Relaxed structures: Sn2Ge3S2Se3

In Sn2Ge3S2Se3 at 0.5 GPa, every Sn atom was replaced by Mn, Cu, Pt or Pb. Each began in the structure of Sn2Ge3S2Se3, and the atoms and the lattice relaxed at 0.5 GPa within its symmetry.

Sn2Ge3S2Se3 (R3m), at 0.5 GPa, relaxed in PBEsol:
{"group": "R3m", "cell": {"a": 3.95, "c": 49.464}, "sites": [["Ge", "3a", 0, 0, 0.1952], ["Ge", "3a", 0, 0, 0.4045], ["Ge", "3a", 0, 0, 0.8028], ["S", "3a", 0, 0, 0.4956], ["S", "3a", 0, 0, 0.7048], ["Se", "3a", 0, 0, 0.1005], ["Se", "3a", 0, 0, 0.2998], ["Se", "3a", 0, 0, 0.8912], ["Sn", "3a", 0, 0, 0.007], ["Sn", "3a", 0, 0, 0.5987]]}

Mn2Ge3S2Se3 (R3m), at 0.5 GPa, spin-polarized, relaxed in PBEsol:
{"group": "R3m", "cell": {"a": 3.783, "c": 46.661}, "sites": [["Ge", "3a", 0, 0, 0.2001], ["Ge", "3a", 0, 0, 0.3969], ["Ge", "3a", 0, 0, 0.8015], ["Mn", "3a", 0, 0, 0.0008], ["Mn", "3a", 0, 0, 0.6023], ["S", "3a", 0, 0, 0.5005], ["S", "3a", 0, 0, 0.6958], ["Se", "3a", 0, 0, 0.0986], ["Se", "3a", 0, 0, 0.3008], ["Se", "3a", 0, 0, 0.9029]]}

Mn2Ge3S2Se3 (R3m), at 0.5 GPa, spin-polarized, relaxed in r2SCAN:
{"group": "R3m", "cell": {"a": 3.857, "c": 47.316}, "sites": [["Ge", "3a", 0, 0, 0.1998], ["Ge", "3a", 0, 0, 0.3983], ["Ge", "3a", 0, 0, 0.8019], ["Mn", "3a", 0, 0, 0.0018], ["Mn", "3a", 0, 0, 0.6019], ["S", "3a", 0, 0, 0.4997], ["S", "3a", 0, 0, 0.6963], ["Se", "3a", 0, 0, 0.0987], ["Se", "3a", 0, 0, 0.3002], ["Se", "3a", 0, 0, 0.9013]]}

Mn2Ge3S2Se3 (R3m), at 0.5 GPa, spin-polarized, relaxed in HSE06:
{"group": "R3m", "cell": {"a": 3.867, "c": 47.361}, "sites": [["Ge", "3a", 0, 0, 0.1996], ["Ge", "3a", 0, 0, 0.3985], ["Ge", "3a", 0, 0, 0.8019], ["Mn", "3a", 0, 0, 0.002], ["Mn", "3a", 0, 0, 0.6019], ["S", "3a", 0, 0, 0.4995], ["S", "3a", 0, 0, 0.6969], ["Se", "3a", 0, 0, 0.0988], ["Se", "3a", 0, 0, 0.3002], ["Se", "3a", 0, 0, 0.9008]]}

Cu2Ge3S2Se3 (R3m), at 0.5 GPa, relaxed in PBEsol:
{"group": "R3m", "cell": {"a": 3.702, "c": 45.176}, "sites": [["Cu", "3a", 0, 0, 0.0007], ["Cu", "3a", 0, 0, 0.3955], ["Ge", "3a", 0, 0, 0.1989], ["Ge", "3a", 0, 0, 0.607], ["Ge", "3a", 0, 0, 0.7967], ["S", "3a", 0, 0, 0.3061], ["S", "3a", 0, 0, 0.4987], ["Se", "3a", 0, 0, 0.0949], ["Se", "3a", 0, 0, 0.6992], ["Se", "3a", 0, 0, 0.9025]]}

Cu2Ge3S2Se3 (R3m), at 0.5 GPa, relaxed in r2SCAN:
{"group": "R3m", "cell": {"a": 3.741, "c": 45.821}, "sites": [["Cu", "3a", 0, 0, 0.0009], ["Cu", "3a", 0, 0, 0.3936], ["Ge", "3a", 0, 0, 0.1989], ["Ge", "3a", 0, 0, 0.6064], ["Ge", "3a", 0, 0, 0.7963], ["S", "3a", 0, 0, 0.3049], ["S", "3a", 0, 0, 0.5005], ["Se", "3a", 0, 0, 0.0964], ["Se", "3a", 0, 0, 0.6991], ["Se", "3a", 0, 0, 0.903]]}

Cu2Ge3S2Se3 (R3m), at 0.5 GPa, relaxed in HSE06:
{"group": "R3m", "cell": {"a": 3.749, "c": 45.783}, "sites": [["Cu", "3a", 0, 0, 0.0021], ["Cu", "3a", 0, 0, 0.3916], ["Ge", "3a", 0, 0, 0.1992], ["Ge", "3a", 0, 0, 0.6058], ["Ge", "3a", 0, 0, 0.7971], ["S", "3a", 0, 0, 0.3025], ["S", "3a", 0, 0, 0.5019], ["Se", "3a", 0, 0, 0.0987], ["Se", "3a", 0, 0, 0.6989], ["Se", "3a", 0, 0, 0.9021]]}

Pt2Ge3S2Se3 (R3m), at 0.5 GPa, relaxed in PBEsol:
{"group": "R3m", "cell": {"a": 3.811, "c": 44.469}, "sites": [["Ge", "3a", 0, 0, 0.2005], ["Ge", "3a", 0, 0, 0.6082], ["Ge", "3a", 0, 0, 0.799], ["Pt", "3a", 0, 0, 0.3981], ["Pt", "3a", 0, 0, 0.9972], ["S", "3a", 0, 0, 0.3067], ["S", "3a", 0, 0, 0.4972], ["Se", "3a", 0, 0, 0.0924], ["Se", "3a", 0, 0, 0.6985], ["Se", "3a", 0, 0, 0.9022]]}

Pt2Ge3S2Se3 (R3m), at 0.5 GPa, relaxed in r2SCAN:
{"group": "R3m", "cell": {"a": 3.814, "c": 46.379}, "sites": [["Ge", "3a", 0, 0, 0.2001], ["Ge", "3a", 0, 0, 0.3896], ["Ge", "3a", 0, 0, 0.7972], ["Pt", "3a", 0, 0, 0.0017], ["Pt", "3a", 0, 0, 0.6026], ["S", "3a", 0, 0, 0.5051], ["S", "3a", 0, 0, 0.6941], ["Se", "3a", 0, 0, 0.0989], ["Se", "3a", 0, 0, 0.3013], ["Se", "3a", 0, 0, 0.9094]]}

Pt2Ge3S2Se3 (R3m), at 0.5 GPa, relaxed in HSE06:
{"group": "R3m", "cell": {"a": 3.826, "c": 45.927}, "sites": [["Ge", "3a", 0, 0, 0.2003], ["Ge", "3a", 0, 0, 0.3881], ["Ge", "3a", 0, 0, 0.7967], ["Pt", "3a", 0, 0, 0.0029], ["Pt", "3a", 0, 0, 0.6031], ["S", "3a", 0, 0, 0.5055], ["S", "3a", 0, 0, 0.6934], ["Se", "3a", 0, 0, 0.0986], ["Se", "3a", 0, 0, 0.301], ["Se", "3a", 0, 0, 0.9105]]}

Pb2Ge3S2Se3 (R3m), at 0.5 GPa, relaxed in PBEsol:
{"group": "R3m", "cell": {"a": 3.986, "c": 49.922}, "sites": [["Ge", "3a", 0, 0, 0.1977], ["Ge", "3a", 0, 0, 0.5945], ["Ge", "3a", 0, 0, 0.8068], ["Pb", "3a", 0, 0, 0.4028], ["Pb", "3a", 0, 0, 0.9925], ["S", "3a", 0, 0, 0.2921], ["S", "3a", 0, 0, 0.5046], ["Se", "3a", 0, 0, 0.1109], ["Se", "3a", 0, 0, 0.6999], ["Se", "3a", 0, 0, 0.8983]]}

Pb2Ge3S2Se3 (R3m), at 0.5 GPa, relaxed in r2SCAN:
{"group": "R3m", "cell": {"a": 4.016, "c": 52.454}, "sites": [["Ge", "3a", 0, 0, 0.1962], ["Ge", "3a", 0, 0, 0.5929], ["Ge", "3a", 0, 0, 0.8045], ["Pb", "3a", 0, 0, 0.4004], ["Pb", "3a", 0, 0, 0.9907], ["S", "3a", 0, 0, 0.2947], ["S", "3a", 0, 0, 0.5066], ["Se", "3a", 0, 0, 0.1121], ["Se", "3a", 0, 0, 0.7016], ["Se", "3a", 0, 0, 0.9004]]}

Pb2Ge3S2Se3 (R3m), at 0.5 GPa, relaxed in HSE06:
{"group": "R3m", "cell": {"a": 4.019, "c": 51.984}, "sites": [["Ge", "3a", 0, 0, 0.1963], ["Ge", "3a", 0, 0, 0.5932], ["Ge", "3a", 0, 0, 0.8047], ["Pb", "3a", 0, 0, 0.4006], ["Pb", "3a", 0, 0, 0.991], ["S", "3a", 0, 0, 0.2945], ["S", "3a", 0, 0, 0.5063], ["Se", "3a", 0, 0, 0.1118], ["Se", "3a", 0, 0, 0.7014], ["Se", "3a", 0, 0, 0.9002]]}
